Monoclinic Cu2In3 from first principles

The starting structure is that of In (I4/mmm), with 2/5 of the In replaced by Cu in one ordered arrangement.

Method
r2SCAN: meta-GGA DFT (our DFT code), gave the structure
PBEsol: plane-wave DFT (our DFT code), relaxed for itself
PET-MAD-S 1.6: machine-learned potential, relaxed for itself
r2SCAN+D3(BJ): meta-GGA DFT (our DFT code), relaxed for itself

Computing times, on virtual CPUs of a shared Intel Xeon (Granite Rapids) server
Method | k-points | One run
r2SCAN (our DFT code) | 15×15×4 | 2.5 min on 2 CPUs
r2SCAN (GPAW) | 15×15×4 | not given
PBEsol (our DFT code) | 15×15×4 | 3.3 min on 1 CPU
r2SCAN+D3(BJ) (our DFT code) | 15×15×4 | 2.3 min on 1 CPU
PET-MAD-S 1.6 | n/a | under 1 s on 1 CPU
One run is the wall time to compute the 5-atom cell from scratch, at fixed geometry with those k-points, plus any analysis of its bands, orbitals and charges, which differs between methods.

A machine-learned potential finds that this structure, once disturbed, distorts and gains at least 105 meV per atom. The relaxed crystal lies within 0.1 Å of the higher symmetry R-3m. In a test of crystals so near a higher symmetry, about one in twenty had stopped over 1 meV per atom short of its minimum. The density of states is a broadened average over interpolated bands, and can be 20% or more from the value at the Fermi level itself.

Structure
Monoclinic, C2/m (No. 12), with a = 5.682 Å, b = 3.227 Å, c = 10.743 Å, β = 99.7°
Cu 4i (0.603, 0, 0.3108)
In 4i (0.211, 0, 0.1244), 2c (0, 0, 1/2)

Properties
Property | r2SCAN | PBEsol | PET-MAD-S 1.6 | r2SCAN+D3(BJ)
Formation energy (eV/atom) | 0.129 | 0.139 | 0.108 | 0.139
Volume per atom (Å³) | 19.41 | 18.94 | 19.17 | 18.93
Bulk modulus (GPa) | n/a | 70 | n/a | n/a
Density of states at E_F (states/eV per atom) | 0.35 | 0.36 | n/a | 0.34
Highest phonon at Γ (cm⁻¹) | n/a | 187 | 189 | n/a

It has no band gap in r2SCAN.

Stability
At 0 K, PBEsol finds no imaginary vibration at the zone centre, though PET-MAD-S 1.6 finds almost no stiffness against one strain. In r2SCAN it is unstable against its elements.